Relaxed structures: TiMoS2Se2

One point defect at a time was put into TiMoS2Se2: Se-on-S antisite (next to 3 Mo); Se-on-Mo antisite; Mo interstitial. The perfect cell has 24 atoms. Its lattice was held, and the atoms relaxed.

A neutral Se-on-S antisite (next to 3 Mo) in TiMoS2Se2 (P3m1), 24-atom cell, relaxed in rVV10:
{"group": "P3m1", "cell": {"a": 6.725, "c": 12.58}, "sites": [["Mo", "1c", "2/3", "1/3", 0.2594], ["Mo", "3d", 0.1686, 0.3373, 0.2595], ["S", "1c", "2/3", "1/3", 0.6213], ["S", "3d", 0.1666, 0.3332, 0.6224], ["S", "3d", 0.5, 0, 0.3793], ["Se", "1a", 0, 0, 0.1271], ["Se", "1a", 0, 0, 0.3927], ["Se", "1c", "2/3", "1/3", 0.8736], ["Se", "3d", 0.1669, 0.3338, 0.8743], ["Se", "3d", 0.5003, 0.0006, 0.1239], ["Ti", "1a", 0, 0, 0.7386], ["Ti", "3d", 0.5001, 0.0002, 0.7363]]}

A neutral Se-on-Mo antisite in TiMoS2Se2 (P3m1), 24-atom cell, relaxed in rVV10:
24
Lattice="6.725 0 0 -3.3625 5.8241 0 0 0 12.5798" pbc="T T T"
Se 3.348 3.701 1.493
Se 1.772 0.919 1.56
Se 4.924 0.919 1.56
Se -0.015 3.838 1.619
Mo 1.74 2.853 3.29
Mo 4.956 2.853 3.29
Mo -0.015 5.787 3.328
Se -0.015 0.718 3.414
S 3.348 3.854 4.713
S -0.015 3.852 4.799
S 1.846 0.987 4.932
S 4.85 0.987 4.932
S 6.71 0.002 7.824
S 1.666 2.91 7.824
S 5.03 2.91 7.824
S -0.015 5.82 7.837
Ti 1.664 0.967 9.278
Ti 5.032 0.967 9.278
Ti -0.015 3.872 9.284
Ti 3.348 3.875 9.253
Se 1.662 2.9 10.996
Se 5.034 2.9 10.996
Se -0.015 5.814 11.003
Se 3.348 5.804 10.998

A neutral Mo interstitial in TiMoS2Se2 (P3m1), 24-atom cell, relaxed in rVV10:
{"group": "P3m1", "cell": {"a": 6.725, "c": 12.58}, "sites": [["Mo", "1a", 0, 0, 0.2469], ["Mo", "1a", 0, 0, 0.4889], ["Mo", "3d", 0.0055, 0.5028, 0.2491], ["S", "1b", "1/3", "2/3", 0.3706], ["S", "1c", "2/3", "1/3", 0.6079], ["S", "3d", 0.1627, 0.3254, 0.6091], ["S", "3d", 0.3327, 0.1663, 0.3691], ["Se", "1b", "1/3", "2/3", 0.1114], ["Se", "1c", "2/3", "1/3", 0.8618], ["Se", "3d", 0.1686, 0.3373, 0.863], ["Se", "3d", 0.3341, 0.167, 0.1133], ["Ti", "1a", 0, 0, 0.7362], ["Ti", "3d", 0.5032, 0.0063, 0.7268]]}
